Crystal record: InAlBi2 (I-42d)

This crystal was derived from InAlSb2 (I-42d) by replacing Sb by Bi.

r2SCAN: meta-GGA DFT (VASP), gave the structure
B1WC: hybrid DFT (VASP), at the r2SCAN geometry
PBEsol: plane-wave DFT (VASP), relaxed for itself

Computing times, on virtual CPUs of a shared Intel Xeon server
Method | k-points | One run
r2SCAN (VASP) | 6×6×6 | 4.1 min on 4 CPUs
PBEsol (VASP) | 6×6×6 | 3.8 min on 1 CPU
r2SCAN+D3(BJ) (VASP) | 6×6×6 | 16 min on 1 CPU
MS-PBEl (VASP) | 6×6×6 | 3 min on 6 CPUs
B1WC (VASP) | 3×3×3 | 3.6 min on 16 CPUs
One run is the wall time to compute the 8-atom cell from scratch, at fixed geometry with those k-points, plus any analysis of its bands, orbitals and charges, which differs between methods.

Spin-orbit coupling is left out of the properties listed below, though the crystal holds Bi. The thermal expansion is from quasi-harmonic theory to first order, for the perfect crystal. Against 74 measured crystals, r2SCAN's mean coefficient was typically 10% off, and one time in ten 30% or more. PBEsol's was no worse, at 9% and 21%. The phonons were computed in supercells, with k-meshes of their own. The learned potential's expansion is only a rough guide: typically 10% off PBEsol's, and at times a third or more. B1WC is a global hybrid on the Wu-Cohen GGA, made for ferroelectric oxides. A review of the runs doubts the band gap from B1WC (VASP), as the k-mesh, or the interpolation on it, may be too coarse.

Property | r2SCAN | B1WC | PBEsol
Band gap (eV) | 0.00 | 0.28 | 0.00
Formation energy (eV/atom) | −0.043 | n/a | 0.079
Volume per atom (Å³) | 35.18 | n/a | 34.78
Mean linear thermal expansion coefficient at 300 K (10⁻⁶/K) | 4.93 | n/a | 3.05

It has no band gap in r2SCAN.

At 0 K, r2SCAN finds no imaginary vibration at the zone centre.

The crystal is tetragonal (I-42d). Its primitive cell in extended XYZ format, in Å:
8
Lattice="-3.2798 3.2798 6.541 3.2798 -3.2798 6.541 3.2798 3.2798 -6.541" pbc="T T T"
Al 3.28 0 3.271
Al 0 0 6.541
In 0 3.28 3.271
In 0 0 0
Bi 1.64 1.501 4.906
Bi 4.781 1.64 1.635
Bi 1.64 1.778 -1.635
Bi -1.501 1.64 8.176